Computed properties of Cu2SbPS8 (C2)

This crystal was derived from CuPS4 (P-1) by replacing 50% of the P by Sb in an ordered pattern.

How was it computed?
Structure relaxed by r2SCAN+D3(BJ) in our DFT code. Also run on that structure: G0W0@r2SCAN (VASP).

Computing times, on virtual CPUs of a shared Intel Xeon server
Method | k-points | One run
r2SCAN+D3(BJ) (our DFT code) | 5×4×4 | 3.1 min on 1 CPU
r2SCAN+D4 (our DFT code) | 5×4×4 | 2 min on 1 CPU
HISS (our DFT code) | 3×2×2 | 2 min on 1 CPU
HSE06+D3(BJ) (our DFT code) | 3×2×2 | 2.1 min on 1 CPU
G0W0@r2SCAN (VASP) | 3×2×2 | not given
evGW0@r2SCAN (VASP) | 2×2×2 | not given
One run is the wall time to compute the 12-atom cell from scratch, at fixed geometry with those k-points, plus any analysis of its bands, orbitals and charges, which differs between methods. Semilocal runs correct the energies, forces and stresses of HSE06+D3(BJ) (our DFT code) for a coarse k-mesh, and a single run's time leaves them out.

The G0W0@r2SCAN k-mesh misses a band edge, which was reached by a step of 0.15 eV along the r2SCAN+D3(BJ) bands. Spin-orbit coupling is left out of the properties listed below, though the crystal holds Sb. The formation energy's elemental references include orthorhombic P and the S8 molecule.

Where are the atoms?
Monoclinic, C2 (No. 5), with a = 12.316 Å, b = 8.732 Å, c = 5.644 Å, β = 103.6°
Sb 2b (0, 0.752, 1/2)
P 2a (0, 0.250, 0)
S 4c (0.0890, 0.366, 0.296), 4c (0.3858, 0.124, 0.167), 4c (0.3401, 0.377, 0.564), 4c (0.3693, 0.633, 0.074)
Cu 4c (0.2414, 0.249, 0.244)

What does the calculation predict?
Property | Method and value
Band gap (eV) | r2SCAN+D3(BJ) gives 0.92, G0W0@r2SCAN gives 1.92
Formation energy (eV/atom) | r2SCAN+D3(BJ) gives −0.167
Volume per atom (Å³) | r2SCAN+D3(BJ) gives 24.58

In r2SCAN+D3(BJ) the gap is indirect; the valence edge is mainly S p; the conduction edge is mainly S p and Cu d. The self-consistent evGW0@r2SCAN in the program VASP gives a band gap of 2.14 eV. Local-orbital LDA in the program SIESTA disagrees on the volume per atom, giving 21.54 Å³. The machine-learned potential PET-OMAD-S+D3(BJ) disagrees on the volume per atom, giving 21.81 Å³.

What is known of its stability?
At 0 K, r2SCAN+D3(BJ) finds no imaginary vibration at the zone centre.